Relaxed structures: LuCu5

One point defect at a time was put into LuCu5: Cu vacancy (6-fold site); Cu vacancy (16-fold site); Lu vacancy. The perfect cell has 24 atoms. Its lattice was held, and the atoms relaxed.

A neutral Cu vacancy (6-fold site) in LuCu5 (F-43m), 24-atom cell, relaxed in r2SCAN:
{"group": "R3m", "cell": {"a": 9.765, "c": 11.959}, "sites": [["Cu", "3a", 0, 0, 0.2492], ["Cu", "9b", 0.083, 0.1661, 0.79], ["Cu", "9b", 0.1628, 0.0814, 0.4625], ["Cu", "9b", 0.1676, 0.3353, 0.9579], ["Cu", "9b", 0.1699, 0.3397, 0.5816], ["Cu", "18c", 0.0825, 0.4142, 0.7919], ["Lu", "3a", 0, 0, 0.001], ["Lu", "9b", 0.1676, 0.3351, 0.3328]]}

A neutral Cu vacancy (6-fold site) in LuCu5 (F-43m), 24-atom cell, relaxed in PBE:
{"group": "R3m", "cell": {"a": 9.894, "c": 12.117}, "sites": [["Cu", "3a", 0, 0, 0.2487], ["Cu", "9b", 0.083, 0.166, 0.7891], ["Cu", "9b", 0.1631, 0.0816, 0.4634], ["Cu", "9b", 0.1676, 0.3351, 0.9579], ["Cu", "9b", 0.1693, 0.3386, 0.5816], ["Cu", "18c", 0.0827, 0.4145, 0.7919], ["Lu", "3a", 0, 0, 0.0003], ["Lu", "9b", 0.167, 0.3339, 0.3333]]}

A neutral Cu vacancy (16-fold site) in LuCu5 (F-43m), 24-atom cell, relaxed in r2SCAN:
{"group": "P-43m", "cell": {"a": 6.905}, "sites": [["Cu", "3c", 0, 0.5, 0.5], ["Cu", "4e", 0.3743, 0.3743, 0.6257], ["Cu", "12i", 0.128, 0.128, 0.6223], ["Lu", "4e", 0.2502, 0.2502, 0.2502]]}

A neutral Lu vacancy in LuCu5 (F-43m), 24-atom cell, relaxed in r2SCAN:
{"group": "P-43m", "cell": {"a": 6.905}, "sites": [["Cu", "4e", 0.2481, 0.2481, 0.7519], ["Cu", "4e", 0.3751, 0.3751, 0.3751], ["Cu", "12i", 0.1217, 0.1217, 0.3711], ["Lu", "3c", 0, 0.5, 0.5]]}
